Crystal record: BaSrOsRhO6 (R3)

This crystal was built from Sr2RuRhO6 (R-3) by replacing Ru by Os, then replacing 50% of the Sr by Ba in an ordered pattern.

Method
We optimised the atoms and lattice with plane-wave r2SCAN in VASP, keeping the symmetry. For comparison we relaxed it with PBEsol (VASP) and the machine-learned potential MACE-MPA-0.

Computing times, on virtual CPUs of a shared Intel Xeon server
Method | k-points | One run
r2SCAN (VASP) | 7×7×7 | 4.1 min on 6 CPUs
PBEsol (VASP) | 7×7×7 | 5.8 min on 2 CPUs
OFR2 (VASP) | 7×7×7 | 2.1 min on 6 CPUs
LAK (VASP) | 7×7×7 | 3.5 min on 12 CPUs
HSE06 (VASP) | 6×6×6 | 46 min on 16 CPUs
MACE-MPA-0 | n/a | under 1 s on 1 CPU
One run is the wall time to compute the 10-atom cell from scratch, at fixed geometry with those k-points, plus any analysis of its bands, orbitals and charges, which differs between methods. HSE06 (VASP) takes its exact exchange from every second k-point along each axis.

r2SCAN tends to overstate a metal's moments. r2SCAN often misses the gap of magnetic compounds like this one. Optical values are for the mean permittivity over polarisations, from direct transitions, broadened by 0.1 eV or more, and lack excitons, local fields and phonons. They have a k-mesh of their own (10×10×10), which can leave them a few per cent off. Free electrons have Gaussian fillings of 0.2 eV here, and an assumed damping of 0.1 eV. In tests on known metals, the reflectance of orange or red light was typically 5 points off, but up to 30 in coloured ones such as copper and gold. Where d or f shells are partly filled, semilocal DFT can put their empty levels several eV too low, or make an insulator a metal, and the spectrum is then far off. The spins were started parallel, and another order may lie lower.

Properties
Property | Method and value
Formation energy (eV/atom) | r2SCAN gives −1.955, PBEsol gives −1.796, MACE-MPA-0 gives −1.813
Spin moment per atom (μB) | r2SCAN gives 0.30, PBEsol gives 0.27
Volume per atom (Å³) | r2SCAN gives 12.81, PBEsol gives 12.55, MACE-MPA-0 gives 13.39
Reflectance at 589 nm (%) | r2SCAN gives 40.2, PBEsol gives 44.6

It has no band gap in r2SCAN, and the states at the Fermi level are mainly Rh d, Os d and O p. LAK in the program VASP disagrees on the band gap, giving 0.30 eV.

Stability
At 0 K, MACE-MPA-0 finds it unstable, with imaginary vibration at the zone centre (down to 69i cm⁻¹). Its r2SCAN energy of mixing from Sr2OsRhO6 and Ba2OsRhO6 in the R-3 structure is +11 meV/atom.

Structure
The crystal is trigonal (R3). Its primitive cell in extended XYZ format, in Å:
10
Lattice="2.8476 1.644 4.5592 -2.8476 1.644 4.5592 0 -3.2881 4.5592" pbc="T T T"
O -1.279 -1 7.961
O 1.226 1.085 5.715
O 1.506 -0.607 7.961
O -1.553 0.519 5.715
O -0.227 1.608 7.961
O 0.327 -1.605 5.715
Ba 0 0 3.411
Sr 0 0 10.264
Os 0 0 6.838
Rh 0 0 0.01